Relaxed structures: ZrNb2C2

In ZrNb2C2, every Zr atom was replaced by Ti, Hf or Ta. Each began in the structure of ZrNb2C2, and the atoms and the lattice relaxed within its symmetry.

ZrNb2C2 (Immm), relaxed in SOGGA (VASP):
{"group": "Immm", "cell": {"a": 3.212, "b": 4.337, "c": 9.85}, "sites": [["C", "4j", 0, 0.5, 0.3319], ["Nb", "4i", 0, 0, 0.3147], ["Zr", "2a", 0, 0, 0]]}

ZrNb2C2 (Immm), relaxed in LDA (VASP):
{"group": "Immm", "cell": {"a": 3.205, "b": 4.328, "c": 9.827}, "sites": [["C", "4j", 0, 0.5, 0.332], ["Nb", "4i", 0, 0, 0.3147], ["Zr", "2a", 0, 0, 0]]}

ZrNb2C2 (Immm), relaxed in HISS+SOC (our DFT code):
{"group": "Immm", "cell": {"a": 3.226, "b": 4.329, "c": 9.914}, "sites": [["C", "4j", 0, 0.5, 0.3322], ["Nb", "4i", 0, 0, 0.3129], ["Zr", "2a", 0, 0, 0]]}

TiNb2C2 (Immm), relaxed in PBEsol (our DFT code):
{"group": "Immm", "cell": {"a": 3.117, "b": 4.372, "c": 9.254}, "sites": [["C", "4j", 0, 0.5, 0.3382], ["Nb", "4i", 0, 0, 0.3201], ["Ti", "2a", 0, 0, 0]]}

TiNb2C2 (Immm), relaxed in SOGGA (VASP):
{"group": "Immm", "cell": {"a": 3.109, "b": 4.361, "c": 9.229}, "sites": [["C", "4j", 0, 0.5, 0.338], ["Nb", "4i", 0, 0, 0.3205], ["Ti", "2a", 0, 0, 0]]}

TiNb2C2 (Immm), relaxed in LDA (VASP):
{"group": "Immm", "cell": {"a": 3.1, "b": 4.353, "c": 9.189}, "sites": [["C", "4j", 0, 0.5, 0.3381], ["Nb", "4i", 0, 0, 0.3207], ["Ti", "2a", 0, 0, 0]]}

TiNb2C2 (Immm), relaxed in r2SCAN+SOC (our DFT code):
{"group": "Immm", "cell": {"a": 3.141, "b": 4.394, "c": 9.351}, "sites": [["C", "4j", 0, 0.5, 0.3381], ["Nb", "4i", 0, 0, 0.3193], ["Ti", "2a", 0, 0, 0]]}

TiNb2C2 (Immm), relaxed in HSE06 (our DFT code):
{"group": "Immm", "cell": {"a": 3.125, "b": 4.36, "c": 9.325}, "sites": [["C", "4j", 0, 0.5, 0.3389], ["Nb", "4i", 0, 0, 0.3178], ["Ti", "2a", 0, 0, 0]]}

TiNb2C2 (Immm), relaxed in HISS+SOC (our DFT code):
{"group": "Immm", "cell": {"a": 3.117, "b": 4.346, "c": 9.3}, "sites": [["C", "4j", 0, 0.5, 0.339], ["Nb", "4i", 0, 0, 0.3177], ["Ti", "2a", 0, 0, 0]]}

HfNb2C2 (Immm), relaxed in PBEsol (our DFT code):
{"group": "Immm", "cell": {"a": 3.2, "b": 4.346, "c": 9.781}, "sites": [["C", "4j", 0, 0.5, 0.3342], ["Hf", "2a", 0, 0, 0], ["Nb", "4i", 0, 0, 0.3153]]}

HfNb2C2 (Immm), relaxed in SOGGA (VASP):
{"group": "Immm", "cell": {"a": 3.191, "b": 4.334, "c": 9.746}, "sites": [["C", "4j", 0, 0.5, 0.3341], ["Hf", "2a", 0, 0, 0], ["Nb", "4i", 0, 0, 0.3157]]}

HfNb2C2 (Immm), relaxed in LDA (VASP):
{"group": "Immm", "cell": {"a": 3.182, "b": 4.325, "c": 9.714}, "sites": [["C", "4j", 0, 0.5, 0.3342], ["Hf", "2a", 0, 0, 0], ["Nb", "4i", 0, 0, 0.3158]]}

HfNb2C2 (Immm), relaxed in r2SCAN+SOC (our DFT code):
{"group": "Immm", "cell": {"a": 3.222, "b": 4.366, "c": 9.865}, "sites": [["C", "4j", 0, 0.5, 0.3347], ["Hf", "2a", 0, 0, 0], ["Nb", "4i", 0, 0, 0.3149]]}

HfNb2C2 (Immm), relaxed in HSE06 (our DFT code):
{"group": "Immm", "cell": {"a": 3.215, "b": 4.339, "c": 9.857}, "sites": [["C", "4j", 0, 0.5, 0.334], ["Hf", "2a", 0, 0, 0], ["Nb", "4i", 0, 0, 0.3138]]}

HfNb2C2 (Immm), relaxed in HISS+SOC (our DFT code):
{"group": "Immm", "cell": {"a": 3.207, "b": 4.326, "c": 9.828}, "sites": [["C", "4j", 0, 0.5, 0.334], ["Hf", "2a", 0, 0, 0], ["Nb", "4i", 0, 0, 0.3138]]}

TaNb2C2 (Immm), relaxed in PBEsol (our DFT code):
{"group": "Immm", "cell": {"a": 3.091, "b": 4.456, "c": 9.296}, "sites": [["C", "4j", 0, 0.5, 0.334], ["Nb", "4i", 0, 0, 0.3241], ["Ta", "2a", 0, 0, 0]]}

TaNb2C2 (Immm), relaxed in SOGGA (VASP):
{"group": "Immm", "cell": {"a": 3.085, "b": 4.442, "c": 9.276}, "sites": [["C", "4j", 0, 0.5, 0.3336], ["Nb", "4i", 0, 0, 0.3244], ["Ta", "2a", 0, 0, 0]]}

TaNb2C2 (Immm), relaxed in LDA (VASP):
{"group": "Immm", "cell": {"a": 3.078, "b": 4.435, "c": 9.251}, "sites": [["C", "4j", 0, 0.5, 0.3336], ["Nb", "4i", 0, 0, 0.3245], ["Ta", "2a", 0, 0, 0]]}

TaNb2C2 (Immm), relaxed in r2SCAN+SOC (our DFT code):
{"group": "Immm", "cell": {"a": 3.107, "b": 4.496, "c": 9.344}, "sites": [["C", "4j", 0, 0.5, 0.3341], ["Nb", "4i", 0, 0, 0.324], ["Ta", "2a", 0, 0, 0]]}

TaNb2C2 (Immm), relaxed in HSE06 (our DFT code):
{"group": "Immm", "cell": {"a": 3.099, "b": 4.465, "c": 9.325}, "sites": [["C", "4j", 0, 0.5, 0.3338], ["Nb", "4i", 0, 0, 0.3224], ["Ta", "2a", 0, 0, 0]]}

TaNb2C2 (Immm), relaxed in HISS+SOC (our DFT code):
{"group": "Immm", "cell": {"a": 3.09, "b": 4.454, "c": 9.299}, "sites": [["C", "4j", 0, 0.5, 0.3339], ["Nb", "4i", 0, 0, 0.3222], ["Ta", "2a", 0, 0, 0]]}

TaNb2C2 (Immm), held on the lattice of ZrNb2C2, relaxed in r2SCAN (our DFT code):
{"group": "Immm", "cell": {"a": 3.247, "b": 4.369, "c": 9.983}, "sites": [["C", "4j", 0, 0.5, 0.3393], ["Nb", "4i", 0, 0, 0.3137], ["Ta", "2a", 0, 0, 0]]}

TaNb2C2 (Immm), held on the lattice of ZrNb2C2, relaxed in PBEsol (our DFT code):
{"group": "Immm", "cell": {"a": 3.22, "b": 4.348, "c": 9.878}, "sites": [["C", "4j", 0, 0.5, 0.3387], ["Nb", "4i", 0, 0, 0.3143], ["Ta", "2a", 0, 0, 0]]}

TaNb2C2 (Immm), held on the lattice of ZrNb2C2, relaxed in SOGGA (VASP):
{"group": "Immm", "cell": {"a": 3.212, "b": 4.337, "c": 9.85}, "sites": [["C", "4j", 0, 0.5, 0.3383], ["Nb", "4i", 0, 0, 0.3148], ["Ta", "2a", 0, 0, 0]]}

TaNb2C2 (Immm), held on the lattice of ZrNb2C2, relaxed in LDA (VASP):
{"group": "Immm", "cell": {"a": 3.205, "b": 4.328, "c": 9.827}, "sites": [["C", "4j", 0, 0.5, 0.3385], ["Nb", "4i", 0, 0, 0.3146], ["Ta", "2a", 0, 0, 0]]}

TaNb2C2 (Immm), held on the lattice of ZrNb2C2, relaxed in r2SCAN+SOC (our DFT code):
{"group": "Immm", "cell": {"a": 3.247, "b": 4.368, "c": 9.984}, "sites": [["C", "4j", 0, 0.5, 0.3393], ["Nb", "4i", 0, 0, 0.3135], ["Ta", "2a", 0, 0, 0]]}

TaNb2C2 (Immm), held on the lattice of ZrNb2C2, relaxed in HSE06 (our DFT code):
{"group": "Immm", "cell": {"a": 3.232, "b": 4.343, "c": 9.932}, "sites": [["C", "4j", 0, 0.5, 0.3388], ["Nb", "4i", 0, 0, 0.3129], ["Ta", "2a", 0, 0, 0]]}

TaNb2C2 (Immm), held on the lattice of ZrNb2C2, relaxed in HISS+SOC (our DFT code):
{"group": "Immm", "cell": {"a": 3.227, "b": 4.329, "c": 9.914}, "sites": [["C", "4j", 0, 0.5, 0.3388], ["Nb", "4i", 0, 0, 0.3125], ["Ta", "2a", 0, 0, 0]]}
